Relaxed structures: ThCu2H2

One point defect at a time was put into ThCu2H2: H vacancy; Cu vacancy; Th vacancy. The perfect cell has 30 atoms. Its lattice was held, and the atoms relaxed.

ThCu2H2 (P6/mmm), relaxed in PBEsol:
{"group": "P6/mmm", "cell": {"a": 4.222, "c": 3.852}, "sites": [["Cu", "2d", "1/3", "2/3", 0.5], ["H", "2c", "1/3", "2/3", 0], ["Th", "1a", 0, 0, 0]]}

A neutral H vacancy in ThCu2H2 (P6/mmm), 30-atom cell, relaxed in r2SCAN:
{"group": "P-62m", "cell": {"a": 7.341, "c": 7.89}, "sites": [["Cu", "2e", 0, 0, 0.2583], ["Cu", "4h", "1/3", "2/3", 0.2487], ["Cu", "6i", 0, 0.6706, 0.2462], ["H", "1b", 0, 0, 0.5], ["H", "2c", "1/3", "2/3", 0], ["H", "2d", "1/3", "2/3", 0.5], ["H", "3f", 0, 0.6727, 0], ["H", "3g", 0, 0.6693, 0.5], ["Th", "3f", 0, 0.3367, 0], ["Th", "3g", 0, 0.3396, 0.5]]}

A neutral H vacancy in ThCu2H2 (P6/mmm), 30-atom cell, relaxed in PBEsol:
{"group": "P-62m", "cell": {"a": 7.313, "c": 7.704}, "sites": [["Cu", "2e", 0, 0, 0.2571], ["Cu", "4h", "1/3", "2/3", 0.2492], ["Cu", "6i", 0, 0.6694, 0.2473], ["H", "1b", 0, 0, 0.5], ["H", "2c", "1/3", "2/3", 0], ["H", "2d", "1/3", "2/3", 0.5], ["H", "3f", 0, 0.669, 0], ["H", "3g", 0, 0.6684, 0.5], ["Th", "3f", 0, 0.3347, 0], ["Th", "3g", 0, 0.3376, 0.5]]}

A neutral Cu vacancy in ThCu2H2 (P6/mmm), 30-atom cell, relaxed in r2SCAN:
{"group": "P-62m", "cell": {"a": 7.341, "c": 7.89}, "sites": [["Cu", "1a", 0, 0, 0], ["Cu", "2c", "1/3", "2/3", 0], ["Cu", "2d", "1/3", "2/3", 0.5], ["Cu", "3f", 0, 0.3365, 0], ["Cu", "3g", 0, 0.321, 0.5], ["H", "2e", 0, 0, 0.2131], ["H", "4h", "1/3", "2/3", 0.2632], ["H", "6i", 0, 0.3216, 0.2735], ["Th", "6i", 0, 0.6614, 0.2501]]}

A neutral Cu vacancy in ThCu2H2 (P6/mmm), 30-atom cell, relaxed in PBEsol:
{"group": "P-62m", "cell": {"a": 7.313, "c": 7.704}, "sites": [["Cu", "1a", 0, 0, 0], ["Cu", "2c", "1/3", "2/3", 0], ["Cu", "2d", "1/3", "2/3", 0.5], ["Cu", "3f", 0, 0.3355, 0], ["Cu", "3g", 0, 0.3224, 0.5], ["H", "2e", 0, 0, 0.2198], ["H", "4h", "1/3", "2/3", 0.2583], ["H", "6i", 0, 0.3251, 0.2622], ["Th", "6i", 0, 0.6631, 0.249]]}

A neutral Th vacancy in ThCu2H2 (P6/mmm), 30-atom cell, relaxed in r2SCAN:
{"group": "P6/mmm", "cell": {"a": 7.341, "c": 7.89}, "sites": [["Cu", "12n", 0, 0.3317, 0.2412], ["H", "6j", 0, 0.3412, 0], ["H", "6k", 0, 0.3318, 0.5], ["Th", "1b", 0, 0, 0.5], ["Th", "2c", "1/3", "2/3", 0], ["Th", "2d", "1/3", "2/3", 0.5]]}

A neutral Th vacancy in ThCu2H2 (P6/mmm), 30-atom cell, relaxed in PBEsol:
{"group": "P6/mmm", "cell": {"a": 7.313, "c": 7.704}, "sites": [["Cu", "12n", 0, 0.3319, 0.2434], ["H", "6j", 0, 0.3393, 0], ["H", "6k", 0, 0.3316, 0.5], ["Th", "1b", 0, 0, 0.5], ["Th", "2c", "1/3", "2/3", 0], ["Th", "2d", "1/3", "2/3", 0.5]]}
